Relaxed structures: Mg3Al2O6

Hydrostatic pressure was applied to Mg3Al2O6. The atoms and the lattice relaxed at each pressure.

Mg3Al2O6 (R3m), relaxed in PBE+D3 (SIESTA):
{"group": "R3m", "cell": {"a": 3.17, "c": 40.716}, "sites": [["Al", "3a", 0, 0, 0.0022], ["Al", "3a", 0, 0, 0.136], ["Mg", "3a", 0, 0, 0.2638], ["Mg", "3a", 0, 0, 0.7405], ["Mg", "3a", 0, 0, 0.8648], ["O", "3a", 0, 0, 0.0894], ["O", "3a", 0, 0, 0.1825], ["O", "3a", 0, 0, 0.3128], ["O", "3a", 0, 0, 0.6916], ["O", "3a", 0, 0, 0.8026], ["O", "3a", 0, 0, 0.9135]]}

Mg3Al2O6 (R3m), at 4 GPa, relaxed in PBEsol (VASP):
{"group": "R3m", "cell": {"a": 3.123, "c": 40.088}, "sites": [["Al", "3a", 0, 0, 0.864], ["Al", "3a", 0, 0, 0.9979], ["Mg", "3a", 0, 0, 0.1348], ["Mg", "3a", 0, 0, 0.2598], ["Mg", "3a", 0, 0, 0.736], ["O", "3a", 0, 0, 0.0862], ["O", "3a", 0, 0, 0.1973], ["O", "3a", 0, 0, 0.3086], ["O", "3a", 0, 0, 0.6872], ["O", "3a", 0, 0, 0.8172], ["O", "3a", 0, 0, 0.9108]]}

Mg3Al2O6 (R3m), at 4 GPa, relaxed in PBE+D3 (SIESTA):
{"group": "R3m", "cell": {"a": 3.143, "c": 40.37}, "sites": [["Al", "3a", 0, 0, 0.0022], ["Al", "3a", 0, 0, 0.136], ["Mg", "3a", 0, 0, 0.2639], ["Mg", "3a", 0, 0, 0.7404], ["Mg", "3a", 0, 0, 0.865], ["O", "3a", 0, 0, 0.0893], ["O", "3a", 0, 0, 0.1826], ["O", "3a", 0, 0, 0.3127], ["O", "3a", 0, 0, 0.6916], ["O", "3a", 0, 0, 0.8026], ["O", "3a", 0, 0, 0.9136]]}

Mg3Al2O6 (R3m), at 8 GPa, relaxed in PBEsol (VASP):
{"group": "R3m", "cell": {"a": 3.102, "c": 39.787}, "sites": [["Al", "3a", 0, 0, 0.864], ["Al", "3a", 0, 0, 0.998], ["Mg", "3a", 0, 0, 0.1347], ["Mg", "3a", 0, 0, 0.2599], ["Mg", "3a", 0, 0, 0.736], ["O", "3a", 0, 0, 0.0861], ["O", "3a", 0, 0, 0.1973], ["O", "3a", 0, 0, 0.3087], ["O", "3a", 0, 0, 0.6873], ["O", "3a", 0, 0, 0.8171], ["O", "3a", 0, 0, 0.9109]]}

Mg3Al2O6 (R3m), at 8 GPa, relaxed in PBE+D3 (SIESTA):
{"group": "R3m", "cell": {"a": 3.119, "c": 40.041}, "sites": [["Al", "3a", 0, 0, 0.864], ["Al", "3a", 0, 0, 0.9979], ["Mg", "3a", 0, 0, 0.1349], ["Mg", "3a", 0, 0, 0.2597], ["Mg", "3a", 0, 0, 0.7361], ["O", "3a", 0, 0, 0.0863], ["O", "3a", 0, 0, 0.1973], ["O", "3a", 0, 0, 0.3084], ["O", "3a", 0, 0, 0.6874], ["O", "3a", 0, 0, 0.8172], ["O", "3a", 0, 0, 0.9107]]}

Mg3Al2O6 (R3m), at 12 GPa, relaxed in PBEsol (VASP):
{"group": "R3m", "cell": {"a": 3.082, "c": 39.51}, "sites": [["Al", "3a", 0, 0, 0.002], ["Al", "3a", 0, 0, 0.136], ["Mg", "3a", 0, 0, 0.264], ["Mg", "3a", 0, 0, 0.74], ["Mg", "3a", 0, 0, 0.8654], ["O", "3a", 0, 0, 0.0891], ["O", "3a", 0, 0, 0.183], ["O", "3a", 0, 0, 0.3126], ["O", "3a", 0, 0, 0.6913], ["O", "3a", 0, 0, 0.8027], ["O", "3a", 0, 0, 0.9139]]}

Mg3Al2O6 (R3m), at 12 GPa, relaxed in PBE+D3 (SIESTA):
{"group": "R3m", "cell": {"a": 3.098, "c": 39.746}, "sites": [["Al", "3a", 0, 0, 0.864], ["Al", "3a", 0, 0, 0.9979], ["Mg", "3a", 0, 0, 0.1348], ["Mg", "3a", 0, 0, 0.2598], ["Mg", "3a", 0, 0, 0.7361], ["O", "3a", 0, 0, 0.0863], ["O", "3a", 0, 0, 0.1973], ["O", "3a", 0, 0, 0.3084], ["O", "3a", 0, 0, 0.6874], ["O", "3a", 0, 0, 0.8171], ["O", "3a", 0, 0, 0.9108]]}
